Relaxed structures: Ta2IrAl3

Films of Ta2IrAl3 with (10-10) faces were cut to different thicknesses. Each has the bulk's composition, and bare surfaces. Indices refer to the conventional cell of the ordered crystal (P63/mmc). The in-plane lattice was held at the bulk's, and all atoms relaxed.

The (10-10) surface of Ta2IrAl3 (P63/mmc), 4.4 Å film, relaxed in r2SCAN:
12
Lattice="5.1301 0 0 0 8.0286 0 0 0 16.0106" pbc="T T F"
Al 2.565 2.007 6.49
Ta 0 0.566 6.848
Ta 0 3.448 6.848
Al 1.235 6.021 7.091
Al 3.895 6.021 7.091
Ir 2.565 0 8.005
Ir 2.565 4.014 8.005
Al 1.235 2.007 8.92
Al 3.895 2.007 8.92
Ta 0 4.581 9.163
Ta 0 7.462 9.163
Al 2.565 6.021 9.521

The (10-10) surface of Ta2IrAl3 (P63/mmc), 4.4 Å film, relaxed in PBEsol:
12
Lattice="5.1158 0 0 0 8.004 0 0 0 16.0106" pbc="T T F"
Al 2.558 2.001 6.491
Ta 0 0.582 6.876
Ta 0 3.42 6.876
Al 1.238 6.003 7.055
Al 3.878 6.003 7.055
Ir 2.558 0 8.005
Ir 2.558 4.002 8.005
Al 1.238 2.001 8.956
Al 3.878 2.001 8.956
Ta 0 4.584 9.135
Ta 0 7.422 9.135
Al 2.558 6.003 9.519

The (10-10) surface of Ta2IrAl3 (P63/mmc), 8.9 Å film, relaxed in r2SCAN:
24
Lattice="5.1301 0 0 0 8.0286 0 0 0 20.4409" pbc="T T F"
Al 2.565 2.007 6.395
Ta 0 0.57 6.889
Ta 0 3.445 6.889
Al 1.217 6.021 7.126
Al 3.913 6.021 7.126
Ir 2.565 4.037 7.84
Ir 2.565 8.006 7.84
Al 1.288 2.007 8.83
Al 3.842 2.007 8.83
Al 2.565 6.021 9.412
Ta 0 4.536 9.547
Ta 0 7.507 9.547
Ta 2.565 0.521 10.894
Ta 2.565 3.493 10.894
Al 0 2.007 11.029
Al 1.277 6.021 11.611
Al 3.853 6.021 11.611
Ir 0 0.022 12.601
Ir 0 3.992 12.601
Al 1.348 2.007 13.315
Al 3.782 2.007 13.315
Ta 2.565 4.584 13.552
Ta 2.565 7.459 13.552
Al 0 6.021 14.046

The (10-10) surface of Ta2IrAl3 (P63/mmc), 8.9 Å film, relaxed in PBEsol:
24
Lattice="5.1158 0 0 0 8.004 0 0 0 20.4409" pbc="T T F"
Al 2.558 2.001 6.393
Ta 0 0.567 6.912
Ta 0 3.435 6.912
Al 1.215 6.003 7.113
Al 3.901 6.003 7.113
Ir 2.558 4.024 7.855
Ir 2.558 7.982 7.855
Al 1.285 2.001 8.838
Al 3.831 2.001 8.838
Al 2.558 6.003 9.411
Ta 0 4.525 9.544
Ta 0 7.481 9.544
Ta 2.558 0.523 10.897
Ta 2.558 3.479 10.897
Al 0 2.001 11.03
Al 1.273 6.003 11.603
Al 3.843 6.003 11.603
Ir 0 0.022 12.586
Ir 0 3.98 12.586
Al 1.343 2.001 13.328
Al 3.773 2.001 13.328
Ta 2.558 4.569 13.529
Ta 2.558 7.437 13.529
Al 0 6.003 14.048

The (10-10) surface of Ta2IrAl3 (P63/mmc), 13.3 Å film, relaxed in r2SCAN:
36
Lattice="5.1301 0 0 0 8.0286 0 0 0 24.8713" pbc="T T F"
Al 2.565 2.007 6.384
Ta 0 0.568 6.87
Ta 0 3.447 6.87
Al 1.22 6.021 7.144
Al 3.91 6.021 7.144
Ir 2.565 4.037 7.845
Ir 2.565 8.006 7.845
Al 1.293 2.007 8.809
Al 3.837 2.007 8.809
Al 2.565 6.021 9.44
Ta 0 4.532 9.511
Ta 0 7.511 9.511
Ta 2.565 0.564 10.932
Ta 2.565 3.451 10.932
Al 0 2.007 10.958
Al 1.312 6.021 11.663
Al 3.818 6.021 11.663
Ir 0 0 12.436
Ir 0 4.014 12.436
Al 1.312 2.007 13.208
Al 3.818 2.007 13.208
Ta 2.565 4.578 13.939
Al 0 6.021 13.913
Ta 2.565 7.465 13.939
Ta 0 0.517 15.36
Al 2.565 2.007 15.431
Ta 0 3.497 15.36
Al 1.293 6.021 16.062
Al 3.837 6.021 16.062
Ir 2.565 0.023 17.026
Ir 2.565 3.991 17.026
Al 1.22 2.007 17.727
Al 3.91 2.007 17.727
Ta 0 4.582 18.001
Ta 0 7.461 18.001
Al 2.565 6.021 18.487

The (10-10) surface of Ta2IrAl3 (P63/mmc), 13.3 Å film, relaxed in PBEsol:
36
Lattice="5.1158 0 0 0 8.004 0 0 0 24.8713" pbc="T T F"
Al 2.558 2.001 6.39
Ta 0 0.567 6.899
Ta 0 3.435 6.899
Al 1.217 6.003 7.141
Al 3.899 6.003 7.141
Ir 2.558 4.024 7.869
Ir 2.558 7.982 7.869
Al 1.29 2.001 8.824
Al 3.826 2.001 8.824
Al 2.558 6.003 9.447
Ta 0 4.52 9.518
Ta 0 7.486 9.518
Ta 2.558 0.565 10.941
Ta 2.558 3.437 10.941
Al 0 2.001 10.961
Al 1.311 6.003 11.663
Al 3.805 6.003 11.663
Ir 0 0 12.436
Ir 0 4.002 12.436
Al 1.311 2.001 13.208
Al 3.805 2.001 13.208
Ta 2.558 4.567 13.93
Al 0 6.003 13.91
Ta 2.558 7.44 13.93
Ta 0 0.518 15.353
Al 2.558 2.001 15.424
Ta 0 3.484 15.353
Al 1.29 6.003 16.047
Al 3.826 6.003 16.047
Ir 2.558 0.022 17.002
Ir 2.558 3.98 17.002
Al 1.217 2.001 17.73
Al 3.899 2.001 17.73
Ta 0 4.569 17.972
Ta 0 7.438 17.972
Al 2.558 6.003 18.481
